Relaxed structures: AgNCO

The amount of Na in AgNCO was varied, by putting it in place of one Ag atom in cells of 48, 32 and 16 atoms. In each cell the atoms and the lattice relaxed.

Na substituting for Ag in AgNCO (Cmcm), 8.33% Na, relaxed in r2SCAN+D3(BJ):
{"group": "C2/m", "cell": {"a": 15.664, "b": 11.392, "c": 10.703, "beta": 131.67}, "sites": [["Ag", "2d", 0, 0.5, 0.5], ["Ag", "4g", 0, 0.3293, 0], ["Ag", "4h", 0, 0.1608, 0.5], ["Ag", "4i", 0.2382, 0.5, 0.739], ["Ag", "8j", 0.2494, 0.3262, 0.2447], ["C", "4i", 0.1198, 0.5, 0.7717], ["C", "4i", 0.1634, 0, 0.3272], ["C", "8j", 0.1248, 0.3256, 0.2692], ["C", "8j", 0.1262, 0.164, 0.7795], ["N", "4i", 0.1189, 0.5, 0.8806], ["N", "4i", 0.1447, 0, 0.4162], ["N", "8j", 0.1148, 0.1506, 0.8765], ["N", "8j", 0.1191, 0.3237, 0.3733], ["Na", "2a", 0, 0, 0], ["O", "4i", 0.1178, 0.5, 0.9945], ["O", "4i", 0.1265, 0, 0.5131], ["O", "8j", 0.104, 0.139, 0.9801], ["O", "8j", 0.1136, 0.322, 0.4826]]}

Na substituting for Ag in AgNCO (Cmcm), 8.33% Na, relaxed in rVV10:
{"group": "C2/m", "cell": {"a": 15.859, "b": 11.521, "c": 10.808, "beta": 131.27}, "sites": [["Ag", "2d", 0, 0.5, 0.5], ["Ag", "4g", 0, 0.3293, 0], ["Ag", "4h", 0, 0.1617, 0.5], ["Ag", "4i", 0.2389, 0.5, 0.7383], ["Ag", "8j", 0.2495, 0.3269, 0.2442], ["C", "4i", 0.1203, 0.5, 0.7703], ["C", "4i", 0.1615, 0, 0.325], ["C", "8j", 0.1247, 0.3262, 0.2675], ["C", "8j", 0.1254, 0.164, 0.7777], ["N", "4i", 0.1192, 0.5, 0.8788], ["N", "4i", 0.1435, 0, 0.4146], ["N", "8j", 0.1136, 0.1504, 0.8742], ["N", "8j", 0.1193, 0.3244, 0.3719], ["Na", "2a", 0, 0, 0], ["O", "4i", 0.1179, 0.5, 0.993], ["O", "4i", 0.1257, 0, 0.5127], ["O", "8j", 0.1024, 0.139, 0.978], ["O", "8j", 0.114, 0.3226, 0.4818]]}

Na substituting for Ag in AgNCO (Cmcm), 8.33% Na, relaxed in r2SCAN+rVV10:
{"group": "C2/m", "cell": {"a": 15.75, "b": 11.0, "c": 10.773, "beta": 131.78}, "sites": [["Ag", "2d", 0, 0.5, 0.5], ["Ag", "4g", 0, 0.3363, 0], ["Ag", "4h", 0, 0.1628, 0.5], ["Ag", "4i", 0.2391, 0.5, 0.7375], ["Ag", "8j", 0.2499, 0.3237, 0.2443], ["C", "4i", 0.1213, 0.5, 0.7702], ["C", "4i", 0.1609, 0, 0.325], ["C", "8j", 0.1252, 0.3286, 0.2678], ["C", "8j", 0.1255, 0.167, 0.7785], ["N", "4i", 0.1222, 0.5, 0.8801], ["N", "4i", 0.1429, 0, 0.4141], ["N", "8j", 0.1144, 0.1535, 0.8753], ["N", "8j", 0.1201, 0.3256, 0.3718], ["Na", "2a", 0, 0, 0], ["O", "4i", 0.1231, 0.5, 0.9952], ["O", "4i", 0.1254, 0, 0.511], ["O", "8j", 0.104, 0.142, 0.9787], ["O", "8j", 0.1152, 0.3228, 0.481]]}

Na substituting for Ag in AgNCO (Cmcm), 8.33% Na, relaxed in HSE06+D3(BJ):
{"group": "C2/m", "cell": {"a": 15.721, "b": 11.709, "c": 10.653, "beta": 131.22}, "sites": [["Ag", "2d", 0, 0.5, 0.5], ["Ag", "4g", 0, 0.3265, 0], ["Ag", "4h", 0, 0.1619, 0.5], ["Ag", "4i", 0.238, 0.5, 0.7384], ["Ag", "8j", 0.2498, 0.3296, 0.2449], ["C", "4i", 0.1201, 0.5, 0.7719], ["C", "4i", 0.1649, 0, 0.3298], ["C", "8j", 0.1257, 0.3252, 0.2699], ["C", "8j", 0.1272, 0.1624, 0.7812], ["N", "4i", 0.1174, 0.5, 0.8787], ["N", "4i", 0.1437, 0, 0.4155], ["N", "8j", 0.1138, 0.1495, 0.8757], ["N", "8j", 0.1191, 0.3234, 0.3727], ["Na", "2a", 0, 0, 0], ["O", "4i", 0.1147, 0.5, 0.9906], ["O", "4i", 0.1234, 0, 0.5097], ["O", "8j", 0.1007, 0.1378, 0.9763], ["O", "8j", 0.1124, 0.3217, 0.4803]]}

Na substituting for Ag in AgNCO (Cmcm), 12.5% Na, relaxed in r2SCAN+D3(BJ):
32
Lattice="-5.5843 -5.334 -0.0294 -1.8333 5.273 -5.8751 1.8972 -5.4028 -6.0164" pbc="T T T"
O -1.527 -1.469 -10.675
N -1.65 -2.689 -10.53
C -5.568 -3.817 -9.946
Ag -0.079 -0.194 -8.733
C -1.847 -7.019 -7.555
N -1.875 2.507 -7.528
N -3.646 -2.788 -7.375
C 0.023 -1.775 -7.355
C -3.7 -1.614 -7.422
O -3.592 -4.013 -7.328
N 0.164 -2.937 -7.278
O 0.293 -4.164 -7.209
O -1.955 1.307 -7.222
Ag -1.774 -5.437 -6.016
Ag 0.032 -0.065 -5.946
Ag -3.746 -0.027 -5.905
O -3.565 -6.771 -4.699
O -5.814 -1.3 -4.712
C -5.543 -3.689 -4.565
N -5.684 -2.526 -4.643
O -1.928 -1.451 -4.593
C -1.82 -3.85 -4.499
N -1.874 -2.676 -4.546
N -3.645 -7.97 -4.393
C -3.674 1.555 -4.366
Ag -5.441 -5.27 -3.188
Ag -1.844 -5.368 -3.023
Ag -3.709 -0.03 -2.952
C 0.047 -1.647 -1.975
N -3.871 -2.775 -1.391
O -3.993 -3.995 -1.246
Na 0 0 0

Na substituting for Ag in AgNCO (Cmcm), 12.5% Na, relaxed in rVV10:
32
Lattice="-5.6676 -5.3904 -0.042 -1.8477 5.3018 -5.9613 1.9213 -5.4692 -6.1408" pbc="T T T"
O -1.533 -1.531 -10.885
N -1.66 -2.766 -10.737
C -5.649 -3.894 -10.148
Ag -0.069 -0.212 -8.896
C -1.878 -7.092 -7.697
N -1.887 2.506 -7.643
O -3.651 -4.072 -7.47
N -3.702 -2.83 -7.509
C 0.032 -1.799 -7.496
C -3.752 -1.644 -7.548
N 0.175 -2.971 -7.411
O 0.304 -4.215 -7.337
O -1.972 1.287 -7.341
Ag -1.797 -5.503 -6.136
Ag 0.037 -0.084 -6.051
Ag -3.796 -0.054 -6.008
O -3.622 -6.845 -4.803
O -5.898 -1.343 -4.807
N -5.769 -2.587 -4.733
O -1.942 -1.486 -4.674
C -1.842 -3.914 -4.596
C -5.625 -3.759 -4.649
N -1.892 -2.728 -4.635
N -3.707 -8.064 -4.501
C -3.716 1.535 -4.447
Ag -5.525 -5.346 -3.248
Ag -1.873 -5.43 -3.091
Ag -3.758 -0.044 -3.002
C 0.056 -1.664 -1.996
N -3.934 -2.791 -1.408
O -4.061 -4.027 -1.259
Na 0 0 0

Na substituting for Ag in AgNCO (Cmcm), 12.5% Na, relaxed in r2SCAN+rVV10:
32
Lattice="-5.4648 -5.3622 -0.0111 -1.7726 5.2986 -5.8865 1.8535 -5.4075 -6.0148" pbc="T T T"
O -1.489 -1.467 -10.683
N -1.605 -2.687 -10.528
C -5.449 -3.841 -9.937
Ag -0.097 -0.189 -8.738
C -1.808 -7.032 -7.557
N -1.812 2.551 -7.535
N -3.555 -2.782 -7.379
C 0.013 -1.768 -7.358
C -3.591 -1.606 -7.423
O -3.517 -4.009 -7.336
N 0.149 -2.932 -7.284
O 0.274 -4.16 -7.221
O -1.906 1.353 -7.228
Ag -1.769 -5.449 -6.012
Ag 0.04 -0.054 -5.951
Ag -3.615 -0.022 -5.9
O -3.478 -6.824 -4.685
O -5.658 -1.311 -4.692
C -5.397 -3.703 -4.555
N -5.533 -2.539 -4.628
O -1.867 -1.462 -4.576
C -1.793 -3.865 -4.489
N -1.829 -2.689 -4.534
N -3.572 -8.022 -4.377
C -3.576 1.561 -4.355
Ag -5.287 -5.282 -3.175
Ag -1.806 -5.385 -3.013
Ag -3.619 -0.032 -2.949
C 0.065 -1.63 -1.975
N -3.779 -2.784 -1.385
O -3.894 -4.004 -1.23
Na 0 0 0

Na substituting for Ag in AgNCO (Cmcm), 12.5% Na, relaxed in HSE06+D3(BJ):
32
Lattice="-5.7421 -5.3011 -0.0471 -1.9002 5.2371 -5.9354 1.9407 -5.3785 -6.0813" pbc="T T T"
O -1.578 -1.482 -10.824
N -1.708 -2.689 -10.659
C -5.722 -3.778 -10.055
Ag -0.048 -0.188 -8.827
C -1.92 -6.985 -7.651
N -1.947 2.466 -7.603
N -3.765 -2.782 -7.451
C 0.041 -1.773 -7.453
C -3.83 -1.618 -7.525
O -3.7 -3.996 -7.377
N 0.173 -2.925 -7.34
O -2.008 1.28 -7.275
O 0.299 -4.14 -7.235
Ag -1.806 -5.414 -6.076
Ag 0.02 -0.071 -6.008
Ag -3.896 -0.029 -5.988
O -3.693 -6.722 -4.789
O -6.001 -1.302 -4.829
N -5.875 -2.518 -4.723
O -2.001 -1.446 -4.687
C -5.743 -3.669 -4.611
N -1.937 -2.661 -4.612
N -3.755 -7.909 -4.46
C -1.871 -3.824 -4.538
C -3.782 1.543 -4.413
Ag -5.654 -5.254 -3.237
Ag -1.901 -5.34 -3.064
Ag -3.821 -0.032 -2.991
C 0.02 -1.664 -2.009
N -3.994 -2.753 -1.405
O -4.124 -3.961 -1.239
Na 0 0 0

Na substituting for Ag in AgNCO (Cmcm), 25% Na, relaxed in r2SCAN+D3(BJ):
16
Lattice="1.8749 -5.2754 -0.0996 3.8198 0.1271 6.0561 -3.6729 0.1368 5.9623" pbc="T T T"
Na 0 0 0
N 1.696 -2.421 1.554
C 1.867 -3.509 1.94
Ag 0.15 0.05 3.188
C 0.071 -1.526 4.57
O -0.204 -3.909 4.728
N -0.077 -2.689 4.65
O 4.149 -3.906 4.765
Ag 0.073 0.132 6.009
O -2.127 -1.105 7.153
O 2.226 -1.102 7.191
C 1.951 -3.485 7.349
N 2.099 -2.323 7.268
Ag 1.872 -5.062 8.731
C 0.154 -1.502 9.979
N 0.326 -2.59 10.365

Na substituting for Ag in AgNCO (Cmcm), 25% Na, relaxed in rVV10:
16
Lattice="1.9151 -5.333 -0.104 3.87 0.1203 6.1574 -3.7023 0.1591 6.0495" pbc="T T T"
Na 0 0 0
N 1.724 -2.467 1.552
C 1.915 -3.557 1.954
Ag 0.156 0.06 3.229
C 0.086 -1.525 4.628
N -0.056 -2.698 4.717
O -0.173 -3.936 4.802
O 4.226 -3.935 4.883
Ag 0.084 0.14 6.103
O -2.143 -1.119 7.22
O 2.256 -1.117 7.301
N 2.138 -2.355 7.386
C 1.997 -3.528 7.475
Ag 1.927 -5.114 8.874
C 0.168 -1.497 10.149
N 0.358 -2.586 10.551

Na substituting for Ag in AgNCO (Cmcm), 25% Na, relaxed in r2SCAN+rVV10:
16
Lattice="1.8768 -5.2721 -0.0695 3.801 0.0842 6.0646 -3.6005 0.1303 5.9355" pbc="T T T"
Na 0 0 0
N 1.707 -2.474 1.546
C 1.921 -3.545 1.962
Ag 0.229 0.015 3.182
N -0.012 -2.722 4.637
C 0.131 -1.558 4.566
O -0.131 -3.945 4.703
O 4.163 -3.877 4.839
Ag 0.1 0.107 6
O -2.086 -1.181 7.091
O 2.209 -1.113 7.227
N 2.089 -2.335 7.294
C 1.946 -3.5 7.365
Ag 1.849 -5.073 8.749
C 0.156 -1.513 9.968
N 0.37 -2.583 10.384

Na substituting for Ag in AgNCO (Cmcm), 25% Na, relaxed in HSE06+D3(BJ):
16
Lattice="1.9052 -5.2686 -0.1411 3.8614 0.166 6.1296 -3.775 0.1661 6.0741" pbc="T T T"
Na 0 0 0
N 1.693 -2.353 1.567
C 1.808 -3.437 1.958
Ag 1.926 -5.157 3.102
C -0.013 -1.475 4.613
N -0.14 -2.626 4.738
O 4.175 -3.924 4.798
O -0.254 -3.836 4.859
Ag 0.043 0.166 6.102
O 2.246 -1.1 7.203
N 2.132 -2.31 7.325
O -2.183 -1.013 7.265
C 2.004 -3.462 7.449
Ag 0.065 0.221 8.961
C 0.183 -1.499 10.104
N 0.298 -2.584 10.496
